CuRuCoNi (F-43m)

This crystal was modelled from TiRuCoNi (F-43m; itself made from TiRu2Al by substitution) by replacing Ti by Cu.

Method
Structure relaxed by PBEsol in the program Quantum ESPRESSO. Also run on that structure: r2SCAN (VASP). Relaxed separately: the machine-learned potential PET-OMat-S.

Computing times, on virtual CPUs of a shared server
Method | k-points | One run
PBEsol (Quantum ESPRESSO) | 11×11×11 | 1.7 min on 6 CPUs
r2SCAN (VASP) | 11×11×11 | not given
PET-OMat-S | n/a | under 1 s on 1 CPU
One run is the wall time to compute the 4-atom cell from scratch, at fixed geometry with those k-points, plus any analysis of its bands, orbitals and charges, which differs between methods.

A machine-learned potential finds that this structure, once disturbed, distorts and gains at least 77 meV per atom. The density of states is a broadened average over interpolated bands, and can be 20% or more from the value at the Fermi level itself. The Fermi velocity is from interpolated bands, which at times puts it 10 to 20% too low. Bulk CuRuCoNi was computed with parallel spins. At its relaxed geometry under PBEsol, one antiparallel start ends about 50 meV per magnetic atom higher, and no other order was tried.

Properties
Property | Method and value
Formation energy (eV/atom) | PBEsol gives 0.306, PET-OMat-S gives 0.283
Spin moment per atom (μB) | PBEsol gives 0.97, r2SCAN gives 1.09
Volume per atom (Å³) | PBEsol gives 11.71, PET-OMat-S gives 12.04
Density of states at E_F (states/eV per atom) | PBEsol gives 1.29, r2SCAN gives 0.51
Mean Fermi velocity (10⁵ m/s) | PBEsol gives 1.4, r2SCAN gives 3.4

It has no band gap in PBEsol, and the states at the Fermi level are mainly Co d, Ni d and Ru d. In VASP, PBEsol gives a density of states at E_F of 1.41 states/eV per atom. All-electron LDA (VWN) in the program FLEUR disagrees on the density of states at E_F, giving 1.98 states/eV per atom.

Stability
At 0 K, PET-OMat-S finds it unstable against strain. In PBEsol it is unstable against its elements.

Structure
The crystal is cubic, F-43m (No. 216), with a = 5.722 Å. Its sites are Cu 4b (0, 0, 1/2); Co 4a (0, 0, 0); Ni 4d (1/4, 1/4, 3/4); Ru 4c (1/4, 1/4, 1/4).